Relaxed structures from a DFT study of interstitial N in Te (P3121)

They can include metastable forms and reference structures, such as a clean host or a free molecule. Learned potentials proposed many of the starting structures, and made any amorphous part.

A periodic cell (NTe54, charge -3), relaxed in HSE06:
55
Lattice="-13.4167 0 0 -6.7084 -11.6192 0 -6.7084 3.8731 11.8911" pbc="T T T"
Te -9.473 -8.732 0.032
Te -11.807 -5.142 0.096
Te -18.451 -9.259 0.182
Te -14.119 -1.337 0.209
Te -10.078 -1.019 0.526
Te -16.693 -7.768 1.879
Te -12.286 -7.766 1.978
Te -7.66 -7.764 1.984
Te -14.636 -4.056 1.972
Te -10.023 -4.033 2.018
Te -5.551 -3.751 1.957
Te -7.93 -0.022 2.011
Te -3.326 0.108 2.027
Te -12.494 -0.239 2.258
Te -18.306 -6.715 3.884
Te -13.901 -6.69 3.938
Te -7.229 -2.77 3.927
Te -5.061 1.228 3.904
Te -9.348 -6.615 3.965
Te -16.158 -2.874 3.973
Te -11.756 -2.94 3.952
Te -9.496 1.143 4.021
Te -14.15 1.151 4.088
Te -18.207 -8.754 5.898
Te -20.595 -4.938 5.91
Te -5.012 -0.906 5.928
Te -13.879 -8.733 6.007
Te -16.134 -4.882 6.009
Te -11.719 -4.907 6.027
Te -9.598 -1.007 6.005
Te -13.968 -0.871 6.045
Te -22.81 -8.502 6.054
Te -20.846 -7.5 7.751
Te -16.505 -7.678 7.946
Te -18.891 -3.819 7.891
Te -10.067 -3.629 7.941
Te -7.814 0.023 7.942
Te -12.179 0.323 7.907
Te -14.357 -3.826 8.004
Te -16.781 0.079 7.969
Te -12.209 -7.729 8.078
Te -13.904 1.431 9.74
Te -18.312 -6.649 9.828
Te -20.684 -2.935 9.842
Te -11.823 -2.599 9.848
Te -22.72 -6.795 9.913
Te -16.121 -2.834 9.916
Te -9.502 1.005 9.914
Te -13.984 -6.91 10.046
Te -18.537 0.879 9.968
N -23.978 -6.952 11.615
Te -20.916 -5.214 11.558
Te -9.811 -1.287 11.754
Te -13.952 -0.769 11.817
Te -11.694 2.937 11.883

A periodic cell (NTe54, charge -2, net moment 1 μB), relaxed in HSE06:
55
Lattice="-13.4167 0 0 -6.7084 -11.6192 0 -6.7084 3.8731 11.8911" pbc="T T T"
Te -9.502 -8.765 0.015
Te -5.016 -0.965 0.005
Te -11.791 -5.102 0.076
Te -18.42 -9.185 0.205
Te -14.077 -1.183 0.151
Te -10.086 -0.942 0.53
Te -16.642 -7.791 1.96
Te -12.283 -7.778 1.971
Te -7.695 -7.776 1.969
Te -14.574 -3.983 1.986
Te -10.009 -3.985 1.994
Te -5.567 -3.778 1.964
Te -7.926 -0.018 2.036
Te -3.344 0.087 2.027
Te -12.49 -0.125 2.261
Te -18.337 -6.74 3.906
Te -13.899 -6.725 3.937
Te -11.745 -2.915 3.93
Te -7.237 -2.809 3.942
Te -5.074 1.186 3.919
Te -9.364 -6.638 3.95
Te -16.184 -2.865 3.968
Te -9.502 1.157 4.046
Te -14.187 1.179 4.095
Te -18.235 -8.773 5.903
Te -20.605 -4.979 5.911
Te -5.03 -0.925 5.939
Te -13.857 -8.72 6.013
Te -22.841 -8.522 6.033
Te -16.157 -4.886 5.991
Te -11.718 -4.894 5.976
Te -9.577 -0.963 6.004
Te -14.026 -0.885 6.031
Te -20.866 -7.554 7.739
Te -16.544 -7.716 7.941
Te -18.898 -3.861 7.894
Te -10.038 -3.685 7.899
Te -12.268 0.243 7.928
Te -14.385 -3.848 7.972
Te -7.79 0.022 7.957
Te -16.78 0.054 7.973
Te -12.153 -7.704 8.063
Te -18.348 -6.696 9.841
Te -20.67 -2.948 9.847
Te -11.742 -2.731 9.815
Te -13.969 1.376 9.784
Te -22.707 -6.769 9.895
Te -16.139 -2.868 9.902
Te -9.485 0.998 9.925
Te -13.949 -6.842 10.017
Te -18.525 0.896 9.965
N -23.973 -6.888 11.593
Te -20.893 -5.201 11.583
Te -9.641 -1.173 11.85
Te -13.974 -0.785 11.818

A periodic cell (NTe54, charge +1), relaxed in DD-RSH-CAM:
55
Lattice="-13.4167 0 0 -6.7084 -11.6192 0 -6.7084 3.8731 11.8911" pbc="T T T"
Te -14.067 -8.794 0.02
Te -9.571 -8.793 0.001
Te -16.271 -4.923 0.038
Te -7.285 -4.948 0.011
Te -9.664 -1.036 0.055
Te -5.095 -1.023 0.106
Te -11.965 -0.189 1.65
Te -10.017 -3.862 1.935
Te -7.772 -7.762 1.981
Te -16.718 -7.729 1.998
Te -12.314 -7.724 2.003
Te -14.496 -3.859 2.003
Te -5.546 -3.884 2.011
Te -7.795 0.04 2.095
Te -3.494 0.128 2.125
Te -9.482 -6.603 3.837
Te -18.48 -6.719 3.939
Te -11.734 -2.853 3.915
Te -14.043 -6.683 3.952
Te -7.329 -2.896 3.951
Te -16.223 -2.834 3.964
Te -9.584 1.045 4.017
Te -5.407 1 3.974
Te -13.725 1.029 4.151
N -15.65 1.432 4.398
Te -9.603 -8.855 5.68
Te -11.779 -4.915 5.939
Te -18.486 -8.781 6.018
Te -14.132 -8.77 5.98
Te -20.744 -4.975 5.953
Te -16.267 -4.92 5.973
Te -13.838 -1.109 6.038
Te -9.587 -1.05 6.009
Te -5.236 -1.133 5.967
Te -12.302 -7.756 7.922
Te -18.991 -3.884 7.945
Te -10.005 -3.888 7.927
Te -16.815 -0.052 7.859
Te -21.178 -7.797 7.959
Te -16.731 -7.689 8.014
Te -14.485 -3.903 7.954
Te -12.166 0.029 8.004
Te -7.807 0.016 7.971
Te -22.962 -6.693 9.831
Te -18.526 0.987 9.838
Te -18.544 -6.717 9.91
Te -13.951 -6.714 9.899
Te -20.737 -2.852 9.893
Te -16.247 -2.854 9.883
Te -11.738 -2.844 9.902
Te -14 1.007 9.927
Te -9.541 1.054 9.935
Te -20.682 2.76 11.832
Te -25.152 -4.935 11.87
Te -18.537 -1.067 11.866

A periodic cell (NTe54, net moment 1 μB), relaxed in DD-RSH-CAM:
55
Lattice="-13.4167 0 0 -6.7084 -11.6192 0 -6.7084 3.8731 11.8911" pbc="T T T"
Te -18.464 -8.783 0.034
Te -9.511 -8.756 0.001
Te -16.224 -4.881 0.041
Te -11.752 -4.904 0.024
Te -7.298 -4.884 0.013
Te -13.969 -1.016 0.038
Te -7.618 -0.104 1.675
Te -16.694 -7.74 2.008
Te -12.236 -7.727 1.973
Te -7.764 -7.707 1.988
Te -5.499 -3.872 1.991
Te -14.446 -3.846 2.014
Te -9.995 -3.845 2.009
Te -12.226 0.03 2.021
Te -3.234 0.038 1.968
N -8.959 -0.497 3.108
Te -18.438 -6.688 3.94
Te -13.962 -6.711 3.94
Te -9.521 -6.691 3.93
Te -7.249 -2.848 3.915
Te -5.038 1.021 3.898
Te -16.195 -2.814 3.957
Te -11.753 -2.83 3.965
Te -13.976 1.053 3.962
Te -9.596 1.021 4.249
Te -9.561 -8.787 5.929
Te -7.285 -4.882 5.936
Te -5.059 -1.035 5.929
Te -13.958 -8.782 5.963
Te -18.48 -8.729 5.99
Te -16.222 -4.889 5.957
Te -11.772 -4.912 5.965
Te -13.981 -1.022 5.974
Te -9.636 -1.03 6.178
Te -21.197 -7.762 7.9
Te -16.654 -7.706 7.914
Te -12.207 -7.72 7.943
Te -18.939 -3.823 7.924
Te -14.464 -3.84 7.941
Te -16.724 0.023 7.918
Te -10.018 -3.896 7.974
Te -12.225 0.021 7.968
Te -7.77 0.025 7.994
Te -18.394 -6.67 9.846
Te -22.933 -6.754 9.864
Te -13.96 -6.696 9.9
Te -20.674 -2.803 9.89
Te -16.213 -2.809 9.887
Te -11.749 -2.838 9.916
Te -18.485 1.025 9.874
Te -14.008 1.06 9.888
Te -9.502 1.081 9.937
Te -16.218 2.723 11.746
Te -11.633 2.867 11.808
Te -20.705 -4.898 11.882

A periodic cell (NTe54, charge -1), relaxed in DD-RSH-CAM:
55
Lattice="-13.4167 0 0 -6.7084 -11.6192 0 -6.7084 3.8731 11.8911" pbc="T T T"
Te -14.008 -8.804 0.011
Te -9.593 -8.756 0.026
Te -16.284 -4.968 0.014
Te -11.797 -4.925 0.001
Te -13.98 -1.163 0.026
Te -4.983 -1.067 0.01
Te -5.12 -8.771 0.059
Te -11.998 -0.243 1.823
Te -16.733 -7.727 2.003
Te -12.263 -7.727 1.997
Te -7.912 -7.595 2.02
Te -14.506 -3.912 1.996
Te -10.038 -3.858 1.973
Te -5.564 -3.871 1.968
Te -7.615 -0.022 1.959
Te -3.21 0.065 2.064
N -19.379 -10.327 2.813
Te -11.829 -2.713 3.841
Te -18.473 -6.698 3.95
Te -16.253 -2.857 3.937
Te -7.287 -2.828 3.938
Te -9.368 0.993 3.908
Te -20.912 -10.287 4.047
Te -14.009 -6.731 3.964
Te -9.67 -6.554 3.966
Te -5.04 1.038 3.965
Te -18.514 -8.776 5.949
Te -9.505 -1.071 5.917
Te -14.041 -0.871 5.875
Te -13.999 -8.845 5.973
Te -9.699 -8.663 6.013
Te -16.243 -4.93 5.953
Te -11.856 -4.88 5.963
Te -7.339 -4.894 5.955
Te -18.467 -1.053 5.965
Te -16.699 -7.766 7.924
Te -21.222 -7.706 7.906
Te -18.953 -3.87 7.934
Te -14.473 -3.893 7.921
Te -10.059 -3.881 7.934
Te -16.692 0.013 7.93
Te -12.246 0.001 7.889
Te -7.783 -0.035 7.938
Te -12.249 -7.779 7.973
Te -13.998 1.068 9.848
Te -18.441 -6.757 9.886
Te -14.007 -6.823 9.934
Te -22.918 -6.706 9.9
Te -16.243 -2.851 9.864
Te -11.8 -2.87 9.91
Te -20.712 -2.845 9.886
Te -18.452 1.029 9.88
Te -9.572 0.98 9.88
Te -16.023 2.752 11.79
Te -14.075 -1.016 11.886

A periodic cell (NTe54, charge -3), relaxed in DD-RSH-CAM:
55
Lattice="-13.4167 0 0 -6.7084 -11.6192 0 -6.7084 3.8731 11.8911" pbc="T T T"
Te -9.465 -8.753 0.037
Te -11.814 -5.114 0.079
Te -14.165 -1.398 0.146
Te -18.542 -9.295 0.229
Te -10.025 -0.96 0.469
Te -16.715 -7.786 1.906
Te -7.622 -7.774 2
Te -12.253 -7.741 1.98
Te -14.604 -4.022 1.982
Te -10.014 -3.977 2.019
Te -5.514 -3.759 1.957
Te -7.88 0.044 2.021
Te -3.298 0.091 2.014
Te -12.43 -0.246 2.23
Te -18.345 -6.717 3.906
Te -13.899 -6.673 3.939
Te -11.783 -2.848 3.944
Te -7.21 -2.734 3.921
Te -5.055 1.199 3.903
Te -9.379 -6.575 3.956
Te -16.179 -2.842 3.978
Te -9.511 1.188 4.047
Te -14.104 1.14 4.105
Te -18.248 -8.821 5.93
Te -20.616 -4.949 5.9
Te -18.444 -0.967 5.948
Te -13.946 -8.815 5.999
Te -22.83 -8.535 6.024
Te -11.772 -4.955 6.006
Te -16.158 -4.916 6.013
Te -9.635 -1.099 6.048
Te -13.979 -0.941 6.044
Te -20.864 -7.513 7.729
Te -18.877 -3.807 7.9
Te -10.044 -3.642 7.908
Te -12.123 0.259 7.927
Te -12.22 -7.751 8.04
Te -16.496 -7.654 7.955
Te -14.348 -3.825 7.991
Te -7.818 0.044 7.951
Te -16.754 0.081 7.97
Te -13.881 1.396 9.743
Te -18.329 -6.608 9.82
Te -22.719 -6.691 9.884
Te -20.675 -2.868 9.852
Te -16.121 -2.807 9.921
Te -11.786 -2.64 9.86
Te -9.519 1.049 9.927
Te -13.99 -6.872 10.025
Te -18.549 0.934 9.951
N -23.997 -6.923 11.541
Te -20.872 -5.16 11.617
Te -9.792 -1.342 11.828
Te -13.949 -0.834 11.843
Te -11.702 2.916 11.871

A periodic cell (NTe54, charge -2, net moment 1 μB), relaxed in DD-RSH-CAM:
55
Lattice="-13.4167 0 0 -6.7084 -11.6192 0 -6.7084 3.8731 11.8911" pbc="T T T"
Te -9.46 -8.774 0.034
Te -11.795 -5.085 0.074
Te -14.135 -1.315 0.12
Te -18.514 -9.223 0.212
Te -9.985 -0.915 0.45
Te -16.707 -7.787 1.943
Te -12.258 -7.759 1.979
Te -7.612 -7.783 1.986
Te -14.585 -3.992 1.983
Te -9.997 -3.968 2.012
Te -5.511 -3.789 1.967
Te -3.305 0.072 2.017
Te -7.868 0.042 2.055
Te -12.426 -0.197 2.203
Te -18.374 -6.712 3.927
Te -13.92 -6.685 3.925
Te -9.376 -6.61 3.944
Te -11.762 -2.849 3.935
Te -7.207 -2.776 3.936
Te -5.059 1.166 3.918
Te -16.191 -2.844 3.978
Te -14.113 1.146 4.1
Te -9.547 1.188 4.052
Te -18.295 -8.821 5.938
Te -20.626 -4.972 5.912
Te -13.927 -8.769 5.994
Te -22.822 -8.588 5.993
Te -16.169 -4.922 6.004
Te -11.761 -4.905 6.001
Te -18.445 -0.983 5.956
Te -14.008 -0.951 6.029
Te -9.596 -1.029 6.011
Te -20.892 -7.561 7.734
Te -18.87 -3.842 7.902
Te -10.057 -3.671 7.934
Te -12.174 0.23 7.919
Te -16.529 -7.681 7.956
Te -12.195 -7.742 8.033
Te -14.363 -3.83 7.981
Te -7.801 0.026 7.964
Te -16.741 0.052 7.975
Te -18.352 -6.641 9.846
Te -20.664 -2.884 9.846
Te -13.912 1.33 9.78
Te -22.759 -6.628 9.861
Te -16.135 -2.83 9.92
Te -11.79 -2.646 9.853
Te -9.521 1.033 9.926
Te -13.987 -6.845 10.008
Te -18.52 0.939 9.957
N -23.994 -6.892 11.529
Te -20.842 -5.123 11.665
Te -9.734 -1.255 11.832
Te -13.943 -0.867 11.842
Te -11.726 2.902 11.887

A periodic cell (Te54), relaxed in HSE06:
54
Lattice="-13.4167 0 0 -6.7084 -11.6192 0 -6.7084 3.8731 11.8911" pbc="T T T"
Te -13.993 -8.751 0
Te -5.036 -0.981 0.003
Te -0.592 -1.008 0.001
Te -16.735 -7.711 1.971
Te -12.257 -7.715 1.974
Te -7.78 -7.685 1.97
Te -14.509 -3.853 1.977
Te -10.042 -3.841 1.969
Te -5.549 -3.82 1.968
Te -12.266 0.034 1.972
Te -7.792 0.038 1.974
Te -3.304 0.049 1.982
Te -18.439 -6.695 3.927
Te -13.977 -6.724 3.934
Te -9.493 -6.685 3.931
Te -16.205 -2.83 3.937
Te -11.75 -2.834 3.93
Te -7.261 -2.809 3.925
Te -9.508 1.038 3.934
Te -5.022 1.049 3.936
Te -13.97 1.055 3.927
Te -14.001 -8.764 5.946
Te -22.915 -8.726 5.937
Te -18.462 -8.73 5.943
Te -16.229 -4.87 5.944
Te -11.768 -4.883 5.936
Te -7.279 -4.856 5.936
Te -18.457 -0.994 5.943
Te -13.992 -0.983 5.934
Te -9.541 -1.007 5.943
Te -21.192 -7.689 7.92
Te -16.719 -7.701 7.925
Te -12.267 -7.724 7.919
Te -18.959 -3.825 7.917
Te -14.491 -3.832 7.921
Te -10.036 -3.837 7.912
Te -16.731 0.048 7.921
Te -7.801 0.02 7.918
Te -12.262 0.051 7.918
Te -22.917 -6.696 9.877
Te -18.43 -6.691 9.88
Te -13.979 -6.715 9.88
Te -20.681 -2.838 9.878
Te -16.201 -2.818 9.879
Te -11.74 -2.834 9.876
Te -18.454 1.033 9.878
Te -9.506 1.025 9.88
Te -13.965 1.068 9.876
Te -16.22 -4.854 11.887
Te -11.764 -4.874 11.886
Te -18.478 -1.007 11.885
Te -13.994 -0.972 11.882
Te -9.532 -1.02 11.889
Te -16.23 2.881 11.883

A periodic cell (NTe54, charge -1), relaxed in HSE06:
55
Lattice="-13.4167 0 0 -6.7084 -11.6192 0 -6.7084 3.8731 11.8911" pbc="T T T"
Te -9.53 -8.781 0.015
Te -5.093 -8.736 0.015
Te -11.797 -4.953 0.003
Te -9.495 -1.142 0.025
Te -13.903 -1.036 0.007
Te -14.058 -8.758 0.062
Te -7.537 -0.244 1.819
Te -12.29 -7.735 2.002
Te -7.804 -7.724 1.99
Te -16.884 -7.6 2.024
Te -14.525 -3.874 1.97
Te -10.059 -3.912 1.985
Te -5.594 -3.868 1.992
Te -3.154 -0.018 1.953
Te -12.169 0.058 2.055
N -14.913 -10.342 2.824
Te -13.998 -6.728 3.946
Te -11.763 -2.886 3.945
Te -16.217 -2.843 3.941
Te -7.355 -2.725 3.852
Te -4.894 0.967 3.902
Te -9.536 -6.753 3.964
Te -18.598 -6.578 3.977
Te -13.971 1.023 3.961
Te -9.729 1.319 4.057
Te -14.025 -8.773 5.936
Te -16.262 -4.884 5.947
Te -18.434 -1.053 5.913
Te -9.562 -0.851 5.877
Te -22.936 -8.82 5.976
Te -18.64 -8.642 6.011
Te -11.779 -4.91 5.972
Te -7.364 -4.85 5.961
Te -13.988 -1.018 5.969
Te -12.259 -7.778 7.924
Te -16.775 -7.705 7.897
Te -19.02 -3.885 7.939
Te -14.52 -3.868 7.928
Te -10.017 -3.879 7.917
Te -16.76 -0.042 7.936
Te -12.237 0.018 7.932
Te -7.791 0 7.884
Te -21.22 -7.76 7.967
Te -9.493 1.055 9.848
Te -22.944 -6.844 9.939
Te -13.969 -6.765 9.881
Te -18.434 -6.731 9.909
Te -20.733 -2.895 9.915
Te -16.219 -2.867 9.896
Te -11.768 -2.871 9.857
Te -18.496 0.963 9.88
Te -13.989 1.011 9.868
Te -11.537 2.771 11.808
Te -14.007 -1.021 11.889
Te -9.584 -0.991 11.883

A periodic cell (NTe54, atomic moments summing to 0.6 μB), relaxed in r2SCAN+rVV10:
55
Lattice="-13.4167 0 0 -6.7084 -11.6192 0 -6.7084 3.8731 11.8911" pbc="T T T"
Te -18.471 -8.798 0.035
Te -14.004 -8.788 -0.001
Te -9.519 -8.767 0
Te -16.225 -4.905 0.045
Te -11.762 -4.918 0.024
Te -7.292 -4.899 0.012
Te -13.967 -1.028 0.037
Te -7.612 -0.09 1.675
Te -16.68 -7.761 2.017
Te -12.215 -7.722 1.976
Te -7.747 -7.71 1.985
Te -5.491 -3.862 1.999
Te -14.431 -3.842 2.014
Te -9.983 -3.837 2.007
Te -12.213 0.033 2.02
Te -3.223 0.037 1.972
N -8.968 -0.485 3.101
Te -18.44 -6.675 3.937
Te -13.972 -6.7 3.937
Te -9.515 -6.674 3.926
Te -7.265 -2.826 3.934
Te -5.051 1.022 3.899
Te -16.203 -2.805 3.956
Te -11.758 -2.809 3.961
Te -13.982 1.065 3.957
Te -9.594 1.037 4.254
Te -9.567 -8.797 5.928
Te -7.286 -4.893 5.931
Te -18.487 -1.06 5.933
Te -13.98 -8.8 5.96
Te -18.494 -8.735 5.997
Te -16.232 -4.901 5.961
Te -11.781 -4.924 5.958
Te -13.998 -1.035 5.974
Te -9.619 -1.064 6.163
Te -21.181 -7.758 7.898
Te -16.65 -7.702 7.925
Te -12.197 -7.717 7.941
Te -18.928 -3.824 7.928
Te -14.446 -3.838 7.943
Te -16.714 0.027 7.913
Te -10.001 -3.9 7.97
Te -12.205 0.016 7.965
Te -7.757 0.028 7.988
Te -22.938 -6.746 9.867
Te -18.411 -6.655 9.852
Te -13.959 -6.683 9.896
Te -20.679 -2.794 9.895
Te -16.218 -2.793 9.884
Te -11.743 -2.826 9.918
Te -18.498 1.034 9.862
Te -14.012 1.075 9.88
Te -9.502 1.088 9.938
Te -16.242 2.722 11.75
Te -11.643 2.847 11.811

A periodic cell (NTe54, charge -1), relaxed in DD-RSH-CAM:
55
Lattice="-13.4167 0 0 -6.7084 -11.6192 0 -6.7084 3.8731 11.8911" pbc="T T T"
Te -9.542 -8.8 0.016
Te -5.108 -8.76 0.02
Te -11.807 -4.971 0.006
Te -9.509 -1.157 0.031
Te -13.923 -1.061 0.005
Te -14.068 -8.77 0.058
Te -7.526 -0.241 1.826
Te -12.267 -7.73 2.002
Te -7.784 -7.723 1.993
Te -16.86 -7.599 2.024
Te -14.503 -3.871 1.97
Te -10.035 -3.909 1.99
Te -5.567 -3.867 1.985
Te -3.139 -0.018 1.954
Te -12.154 0.062 2.064
N -14.909 -10.334 2.82
Te -7.361 -2.711 3.844
Te -14.006 -6.704 3.945
Te -11.776 -2.861 3.941
Te -16.228 -2.825 3.94
Te -4.897 0.99 3.905
Te -16.441 -10.29 4.048
Te -9.542 -6.731 3.965
Te -18.607 -6.557 3.974
Te -13.983 1.042 3.965
Te -14.039 -8.785 5.939
Te -16.275 -4.902 5.947
Te -18.448 -1.071 5.914
Te -9.568 -0.875 5.872
Te -22.947 -8.845 5.977
Te -18.644 -8.664 6.014
Te -11.787 -4.927 5.968
Te -7.377 -4.878 5.96
Te -14 -1.044 5.971
Te -12.237 -7.773 7.928
Te -16.749 -7.705 7.901
Te -18.999 -3.883 7.935
Te -14.495 -3.867 7.932
Te -9.993 -3.884 7.916
Te -16.738 -0.043 7.939
Te -12.213 0.013 7.934
Te -7.774 0.001 7.886
Te -21.193 -7.767 7.967
Te -22.949 -6.826 9.934
Te -18.444 -6.709 9.903
Te -13.976 -6.747 9.884
Te -20.742 -2.87 9.911
Te -11.776 -2.858 9.857
Te -16.232 -2.846 9.895
Te -18.511 0.982 9.882
Te -13.996 1.029 9.867
Te -9.517 1.074 9.852
Te -11.559 2.751 11.798
Te -14.023 -1.046 11.888
Te -9.599 -1.015 11.886
